Relaxed structures: Ge2SbAlTe5

One point defect at a time was put into Ge2SbAlTe5: Te-on-Al antisite; Al-on-Te antisite (next to 3 Al and 3 Ge); F interstitial. The perfect cell has 36 atoms. Its lattice was held, and the atoms relaxed.

Ge2SbAlTe5 (P3m1), relaxed in rev-vdW-DF2 (VASP):
{"group": "P3m1", "cell": {"a": 4.184, "c": 16.895}, "sites": [["Al", "1a", 0, 0, 0.6831], ["Ge", "1b", "1/3", "2/3", 0.0996], ["Ge", "1c", "2/3", "1/3", 0.8935], ["Sb", "1a", 0, 0, 0.3232], ["Te", "1a", 0, 0, 0.9915], ["Te", "1b", "1/3", "2/3", 0.4261], ["Te", "1b", "1/3", "2/3", 0.7853], ["Te", "1c", "2/3", "1/3", 0.1966], ["Te", "1c", "2/3", "1/3", 0.6012]]}

A neutral Te-on-Al antisite in Ge2SbAlTe5 (P3m1), 36-atom cell, spin-polarized, relaxed in rev-vdW-DF2 (VASP):
{"group": "P3m1", "cell": {"a": 8.368, "c": 16.895}, "sites": [["Al", "3d", 0.3259, 0.1629, 0.6876], ["Ge", "1a", 0, 0, 0.8891], ["Ge", "1c", "2/3", "1/3", 0.0973], ["Ge", "3d", 0.1678, 0.3356, 0.101], ["Ge", "3d", 0.5017, 0.0034, 0.8961], ["Sb", "1b", "1/3", "2/3", 0.3224], ["Sb", "3d", 0.3308, 0.1654, 0.3223], ["Te", "1a", 0, 0, 0.196], ["Te", "1a", 0, 0, 0.5995], ["Te", "1b", "1/3", "2/3", 0.6683], ["Te", "1b", "1/3", "2/3", 0.9931], ["Te", "1c", "2/3", "1/3", 0.4229], ["Te", "1c", "2/3", "1/3", 0.7881], ["Te", "3d", 0.0004, 0.5002, 0.1984], ["Te", "3d", 0.1597, 0.3195, 0.7881], ["Te", "3d", 0.1668, 0.3337, 0.4265], ["Te", "3d", 0.3355, 0.1677, 0.9941], ["Te", "3d", 0.5183, 0.0367, 0.5936]]}

A neutral Al-on-Te antisite (next to 3 Al and 3 Ge) in Ge2SbAlTe5 (P3m1), 36-atom cell, relaxed in rev-vdW-DF2 (VASP):
{"group": "P3m1", "cell": {"a": 8.368, "c": 16.895}, "sites": [["Al", "1a", 0, 0, 0.6852], ["Al", "1b", "1/3", "2/3", 0.7888], ["Al", "3d", 0.0021, 0.501, 0.6879], ["Ge", "1b", "1/3", "2/3", 0.1023], ["Ge", "1c", "2/3", "1/3", 0.8977], ["Ge", "3d", 0.1741, 0.3482, 0.8824], ["Ge", "3d", 0.332, 0.166, 0.095], ["Sb", "1a", 0, 0, 0.3252], ["Sb", "3d", 0.5005, 0.001, 0.3213], ["Te", "1a", 0, 0, 0.9827], ["Te", "1b", "1/3", "2/3", 0.4241], ["Te", "1c", "2/3", "1/3", 0.1951], ["Te", "1c", "2/3", "1/3", 0.608], ["Te", "3d", 0.0001, 0.5001, 0.9912], ["Te", "3d", 0.1664, 0.3328, 0.1962], ["Te", "3d", 0.167, 0.3341, 0.6044], ["Te", "3d", 0.3248, 0.1624, 0.7913], ["Te", "3d", 0.3336, 0.1668, 0.4272]]}

A neutral F interstitial in Ge2SbAlTe5 (P3m1), 36-atom cell, spin-polarized, relaxed in rev-vdW-DF2 (VASP):
{"group": "P3m1", "cell": {"a": 8.368, "c": 16.895}, "sites": [["Al", "1c", "2/3", "1/3", 0.6291], ["Al", "3d", 0.1695, 0.339, 0.6871], ["F", "1c", "2/3", "1/3", 0.7298], ["Ge", "1a", 0, 0, 0.0924], ["Ge", "1b", "1/3", "2/3", 0.8851], ["Ge", "3d", 0.0025, 0.5013, 0.1008], ["Ge", "3d", 0.3367, 0.1684, 0.8946], ["Sb", "1c", "2/3", "1/3", 0.3187], ["Sb", "3d", 0.1659, 0.3317, 0.3218], ["Te", "1a", 0, 0, 0.4235], ["Te", "1a", 0, 0, 0.7836], ["Te", "1b", "1/3", "2/3", 0.1964], ["Te", "1b", "1/3", "2/3", 0.6021], ["Te", "1c", "2/3", "1/3", 0.9917], ["Te", "3d", 0.0001, 0.5, 0.4245], ["Te", "3d", 0.0253, 0.5127, 0.7935], ["Te", "3d", 0.1646, 0.3292, 0.9952], ["Te", "3d", 0.3116, 0.1558, 0.5949], ["Te", "3d", 0.334, 0.167, 0.1977]]}
